Trigonal Li2SnGa2As from first principles

Li2SnGa2As was derived from Li2InGa2As (P3m1; itself made from LiGaGe by substitution) by replacing In by Sn.

PBEsol: plane-wave DFT (VASP), gave the structure
PET-OMAD-S: machine-learned potential, relaxed for itself

Computing times, on virtual CPUs of a shared server
Method | k-points | One run
PBEsol (VASP) | 10×10×5 | 5.1 min on 1 CPU
PET-OMAD-S | n/a | 1.1 s on 1 CPU
One run is the wall time to compute the 6-atom cell from scratch, at fixed geometry with those k-points, plus any analysis of its bands, orbitals and charges, which differs between methods.

A machine-learned potential finds that this structure, once disturbed, distorts and gains at least 5 meV per atom. The density of states is a broadened average over interpolated bands, and can be 20% or more from the value at the Fermi level itself.

Method | Formation energy (eV/atom) | Volume per atom (Å³) | Density of states at E_F (states/eV per atom)
PBEsol | −0.277 | 19.03 | 0.29
PET-OMAD-S | −0.268 | 19.17 | n/a

It has no band gap in PBEsol, and the states at the Fermi level are mainly Ga p, Ga s and Sn p.

At 0 K, PET-OMAD-S finds it unstable against strain.

{"space_group": "P3m1 (No. 156)", "abc_angstrom": [4.508, 4.508, 6.489], "angles": [90, 90, 120], "sites": [["Li", "1a", 0, 0, 0.2686], ["Li", "1a", 0, 0, 0.7423], ["Ga", "1c", 0.6667, 0.3333, 0.4727], ["Ga", "1b", 0.3333, 0.6667, 0.9352], ["As", "1b", 0.3333, 0.6667, 0.5389], ["Sn", "1c", 0.6667, 0.3333, 0.0423]]}